Relaxed structures: C12H11Cl3CoN6

Hydrostatic pressure was applied to C12H11Cl3CoN6. The atoms and the lattice relaxed at each pressure.

C12H11Cl3CoN6 (P-1), at 3 GPa, spin-polarized, relaxed in r2SCAN+D3(BJ) (doubtful: two programs disagree under rVV10):
{"group": "P-1", "cell": {"a": 6.17, "b": 9.524, "c": 11.811, "alpha": 95.49, "beta": 104.32, "gamma": 94.92}, "sites": [["C", "2i", 0.1408, 0.7099, 0.0431], ["C", "2i", 0.1557, 0.1575, 0.5753], ["C", "2i", 0.1692, 0.8527, 0.0817], ["C", "2i", 0.1759, 0.6058, 0.1213], ["C", "2i", 0.1809, 0.3028, 0.6019], ["C", "2i", 0.1936, 0.0645, 0.6625], ["C", "2i", 0.2359, 0.8882, 0.2034], ["C", "2i", 0.241, 0.6398, 0.2416], ["C", "2i", 0.2446, 0.3531, 0.7214], ["C", "2i", 0.2548, 0.1133, 0.7809], ["C", "2i", 0.2711, 0.7845, 0.2807], ["C", "2i", 0.2791, 0.2602, 0.808], ["Cl", "2i", 0.0774, 0.2894, 0.2809], ["Cl", "2i", 0.3715, 0.651, 0.5611], ["Cl", "2i", 0.491, 0.1783, 0.1184], ["Co", "2i", 0.2768, 0.6778, 0.7298], ["H", "2i", 0.0936, 0.6774, 0.9493], ["H", "2i", 0.112, 0.1142, 0.484], ["H", "2i", 0.1488, 0.932, 0.0217], ["H", "2i", 0.1548, 0.4954, 0.0857], ["H", "2i", 0.1562, 0.3728, 0.5343], ["H", "2i", 0.1777, 0.9513, 0.6363], ["H", "2i", 0.2661, 0.1139, 0.2543], ["H", "2i", 0.2684, 0.56, 0.3013], ["H", "2i", 0.2874, 0.0423, 0.8477], ["H", "2i", 0.3804, 0.8172, 0.4688], ["H", "2i", 0.3987, 0.3192, 0.9939], ["N", "2i", 0.2848, 0.013, 0.2751], ["N", "2i", 0.2915, 0.4875, 0.7798], ["N", "2i", 0.3393, 0.8593, 0.3895], ["N", "2i", 0.3419, 0.3469, 0.9107], ["N", "2i", 0.3476, 0.9959, 0.3865], ["N", "2i", 0.35, 0.4818, 0.893]]}

C12H11Cl3CoN6 (P-1), at 3 GPa, spin-polarized, relaxed in rVV10 (doubtful: two programs disagree under rVV10):
{"group": "P-1", "cell": {"a": 6.187, "b": 9.573, "c": 11.803, "alpha": 95.32, "beta": 104.34, "gamma": 94.6}, "sites": [["C", "2i", 0.1355, 0.7116, 0.0407], ["C", "2i", 0.1538, 0.1576, 0.5741], ["C", "2i", 0.1635, 0.8544, 0.0793], ["C", "2i", 0.1736, 0.6075, 0.1197], ["C", "2i", 0.1786, 0.3028, 0.6007], ["C", "2i", 0.1937, 0.0644, 0.6621], ["C", "2i", 0.232, 0.8899, 0.2018], ["C", "2i", 0.2413, 0.6413, 0.2407], ["C", "2i", 0.2435, 0.3531, 0.7208], ["C", "2i", 0.2563, 0.1131, 0.7811], ["C", "2i", 0.2708, 0.786, 0.2799], ["C", "2i", 0.2796, 0.2599, 0.8082], ["Cl", "2i", 0.0885, 0.2962, 0.2838], ["Cl", "2i", 0.367, 0.6455, 0.5573], ["Cl", "2i", 0.4997, 0.822, 0.8791], ["Co", "2i", 0.2698, 0.6767, 0.7263], ["H", "2i", 0.0859, 0.6791, 0.9463], ["H", "2i", 0.1093, 0.1144, 0.4822], ["H", "2i", 0.1413, 0.9341, 0.0188], ["H", "2i", 0.1528, 0.497, 0.0842], ["H", "2i", 0.153, 0.3732, 0.5325], ["H", "2i", 0.1786, 0.9511, 0.6361], ["H", "2i", 0.2578, 0.1163, 0.2526], ["H", "2i", 0.2706, 0.5614, 0.301], ["H", "2i", 0.2911, 0.042, 0.8486], ["H", "2i", 0.3838, 0.8178, 0.4692], ["H", "2i", 0.4019, 0.3182, 0.9957], ["N", "2i", 0.2806, 0.0149, 0.2733], ["N", "2i", 0.2895, 0.4878, 0.7791], ["N", "2i", 0.3405, 0.8604, 0.3893], ["N", "2i", 0.3426, 0.3461, 0.9117], ["N", "2i", 0.3469, 0.998, 0.3862], ["N", "2i", 0.3495, 0.4821, 0.8936]]}

C12H11Cl3CoN6 (P-1), at 3 GPa, spin-polarized, relaxed in r2SCAN+rVV10:
{"group": "P-1", "cell": {"a": 6.141, "b": 9.524, "c": 11.8, "alpha": 95.54, "beta": 104.2, "gamma": 94.98}, "sites": [["C", "2i", 0.1409, 0.7096, 0.0432], ["C", "2i", 0.1554, 0.1573, 0.5753], ["C", "2i", 0.1693, 0.8526, 0.0816], ["C", "2i", 0.1757, 0.6056, 0.1215], ["C", "2i", 0.181, 0.3027, 0.6017], ["C", "2i", 0.1934, 0.0645, 0.6627], ["C", "2i", 0.2359, 0.8883, 0.2035], ["C", "2i", 0.2409, 0.6398, 0.2419], ["C", "2i", 0.245, 0.3533, 0.7214], ["C", "2i", 0.2548, 0.1135, 0.7811], ["C", "2i", 0.2712, 0.7847, 0.2809], ["C", "2i", 0.2791, 0.2605, 0.808], ["Cl", "2i", 0.0785, 0.2898, 0.2808], ["Cl", "2i", 0.3711, 0.6503, 0.5603], ["Cl", "2i", 0.4911, 0.1781, 0.1178], ["Co", "2i", 0.2774, 0.6779, 0.7296], ["H", "2i", 0.094, 0.6769, 0.9492], ["H", "2i", 0.1116, 0.1137, 0.4839], ["H", "2i", 0.149, 0.9319, 0.0215], ["H", "2i", 0.1549, 0.4949, 0.0859], ["H", "2i", 0.1564, 0.3727, 0.5339], ["H", "2i", 0.1776, 0.951, 0.6365], ["H", "2i", 0.2669, 0.1142, 0.2541], ["H", "2i", 0.2682, 0.5601, 0.3019], ["H", "2i", 0.2875, 0.0427, 0.8482], ["H", "2i", 0.3811, 0.8178, 0.4691], ["H", "2i", 0.399, 0.3201, 0.9941], ["N", "2i", 0.2854, 0.0132, 0.275], ["N", "2i", 0.2922, 0.4878, 0.7797], ["N", "2i", 0.3395, 0.8597, 0.3897], ["N", "2i", 0.3421, 0.3474, 0.9107], ["N", "2i", 0.3483, 0.9964, 0.3865], ["N", "2i", 0.3507, 0.4822, 0.8929]]}
